Relaxed structures: CoSn2

A uniaxial stress strained CoSn2 along [100]. Positive strain is tensile. The atoms and the rest of the lattice relaxed, so that the only stress is the imposed one.

CoSn2 (I4/mcm), relaxed in TM (VASP):
{"group": "I4/mcm", "cell": {"a": 6.276, "c": 5.363}, "sites": [["Co", "4a", 0, 0, 0.25], ["Sn", "8h", 0.1657, 0.3343, 0.5]]}

CoSn2 (I4/mcm), relaxed in LDA (CP2K):
{"group": "I4/mcm", "cell": {"a": 6.23, "c": 5.359}, "sites": [["Co", "4a", 0, 0, 0.25], ["Sn", "8h", 0.1655, 0.3345, 0.5]]}

CoSn2 (I4/mcm), -1.2% uniaxial strain along [100], relaxed in r2SCAN (our DFT code):
{"group": "Ibam", "cell": {"a": 6.237, "b": 6.326, "c": 5.443}, "sites": [["Co", "4a", 0, 0, 0.25], ["Sn", "8j", 0.167, 0.3331, 0.5]]}

CoSn2 (I4/mcm), -1.2% uniaxial strain along [100], relaxed in PBEsol (our DFT code):
{"group": "Ibam", "cell": {"a": 6.204, "b": 6.294, "c": 5.416}, "sites": [["Co", "4a", 0, 0, 0.25], ["Sn", "8j", 0.1664, 0.3335, 0.5]]}

CoSn2 (I4/mcm), -1.2% uniaxial strain along [100], relaxed in TM (VASP):
{"group": "Ibam", "cell": {"a": 6.199, "b": 6.285, "c": 5.376}, "sites": [["Co", "4a", 0, 0, 0.25], ["Sn", "8j", 0.1652, 0.3333, 0.5]]}

CoSn2 (I4/mcm), -1.2% uniaxial strain along [100], relaxed in r2SCAN+SOC (our DFT code):
{"group": "Ibam", "cell": {"a": 6.235, "b": 6.324, "c": 5.446}, "sites": [["Co", "4a", 0, 0, 0.25], ["Sn", "8j", 0.167, 0.3331, 0.5]]}

CoSn2 (I4/mcm), -1.2% uniaxial strain along [100], relaxed in HSE06 (our DFT code):
{"group": "Ibam", "cell": {"a": 6.192, "b": 6.281, "c": 5.422}, "sites": [["Co", "4a", 0, 0, 0.25], ["Sn", "8j", 0.1676, 0.3325, 0.5]]}

CoSn2 (I4/mcm), +1.2% uniaxial strain along [100], relaxed in r2SCAN (our DFT code):
{"group": "Ibam", "cell": {"a": 6.3, "b": 6.388, "c": 5.409}, "sites": [["Co", "4a", 0, 0, 0.25], ["Sn", "8j", 0.1669, 0.3334, 0]]}

CoSn2 (I4/mcm), +1.2% uniaxial strain along [100], relaxed in PBEsol (our DFT code):
{"group": "Ibam", "cell": {"a": 6.266, "b": 6.355, "c": 5.381}, "sites": [["Co", "4a", 0, 0, 0.25], ["Sn", "8j", 0.1663, 0.3338, 0]]}

CoSn2 (I4/mcm), +1.2% uniaxial strain along [100], relaxed in TM (VASP):
{"group": "Ibam", "cell": {"a": 6.261, "b": 6.35, "c": 5.344}, "sites": [["Co", "4a", 0, 0, 0.25], ["Sn", "8j", 0.1662, 0.3343, 0]]}

CoSn2 (I4/mcm), +1.2% uniaxial strain along [100], relaxed in r2SCAN+SOC (our DFT code):
{"group": "Ibam", "cell": {"a": 6.298, "b": 6.387, "c": 5.411}, "sites": [["Co", "4a", 0, 0, 0.25], ["Sn", "8j", 0.1669, 0.3334, 0]]}

CoSn2 (I4/mcm), +1.2% uniaxial strain along [100], relaxed in HSE06 (our DFT code):
{"group": "Ibam", "cell": {"a": 6.253, "b": 6.342, "c": 5.392}, "sites": [["Co", "4a", 0, 0, 0.25], ["Sn", "8j", 0.1674, 0.3328, 0]]}

CoSn2 (I4/mcm), +2.4% uniaxial strain along [100], relaxed in r2SCAN (our DFT code):
{"group": "Ibam", "cell": {"a": 6.287, "b": 6.464, "c": 5.394}, "sites": [["Co", "4a", 0, 0, 0.25], ["Sn", "8j", 0.1671, 0.3337, 0]]}

CoSn2 (I4/mcm), +2.4% uniaxial strain along [100], relaxed in PBEsol (our DFT code):
{"group": "Ibam", "cell": {"a": 6.252, "b": 6.43, "c": 5.366}, "sites": [["Co", "4a", 0, 0, 0.25], ["Sn", "8j", 0.1664, 0.3341, 0]]}

CoSn2 (I4/mcm), +2.4% uniaxial strain along [100], relaxed in TM (VASP):
{"group": "Ibam", "cell": {"a": 6.248, "b": 6.425, "c": 5.334}, "sites": [["Co", "4a", 0, 0, 0.25], ["Sn", "8j", 0.1659, 0.3335, 0]]}

CoSn2 (I4/mcm), +2.4% uniaxial strain along [100], relaxed in r2SCAN+SOC (our DFT code):
{"group": "Ibam", "cell": {"a": 6.286, "b": 6.462, "c": 5.396}, "sites": [["Co", "4a", 0, 0, 0.25], ["Sn", "8j", 0.1671, 0.3337, 0]]}

CoSn2 (I4/mcm), +2.4% uniaxial strain along [100], relaxed in HSE06 (our DFT code):
{"group": "Ibam", "cell": {"a": 6.24, "b": 6.418, "c": 5.378}, "sites": [["Co", "4a", 0, 0, 0.25], ["Sn", "8j", 0.1675, 0.333, 0]]}

CoSn2 (I4/mcm), +2.4% uniaxial strain along [100], relaxed in LDA (CP2K):
{"group": "Ibam", "cell": {"a": 6.206, "b": 6.379, "c": 5.326}, "sites": [["Co", "4a", 0, 0, 0.25], ["Sn", "8j", 0.1658, 0.3351, 0]]}

CoSn2 (I4/mcm), +2.4% uniaxial strain along [100], other dimensions held, relaxed in r2SCAN (our DFT code):
{"group": "Ibam", "cell": {"a": 6.312, "b": 6.464, "c": 5.425}, "sites": [["Co", "4a", 0, 0, 0.25], ["Sn", "8j", 0.1673, 0.3335, 0]]}

CoSn2 (I4/mcm), +2.4% uniaxial strain along [100], other dimensions held, relaxed in PBEsol (our DFT code):
{"group": "Ibam", "cell": {"a": 6.28, "b": 6.43, "c": 5.398}, "sites": [["Co", "4a", 0, 0, 0.25], ["Sn", "8j", 0.1666, 0.3339, 0]]}

CoSn2 (I4/mcm), +2.4% uniaxial strain along [100], other dimensions held, relaxed in TM (VASP):
{"group": "Ibam", "cell": {"a": 6.274, "b": 6.425, "c": 5.358}, "sites": [["Co", "4a", 0, 0, 0.25], ["Sn", "8j", 0.1663, 0.333, 0]]}

CoSn2 (I4/mcm), +2.4% uniaxial strain along [100], other dimensions held, relaxed in r2SCAN+SOC (our DFT code):
{"group": "Ibam", "cell": {"a": 6.311, "b": 6.462, "c": 5.428}, "sites": [["Co", "4a", 0, 0, 0.25], ["Sn", "8j", 0.1673, 0.3335, 0]]}

CoSn2 (I4/mcm), +2.4% uniaxial strain along [100], other dimensions held, relaxed in HSE06 (our DFT code):
{"group": "Ibam", "cell": {"a": 6.267, "b": 6.418, "c": 5.407}, "sites": [["Co", "4a", 0, 0, 0.25], ["Sn", "8j", 0.1677, 0.3328, 0]]}
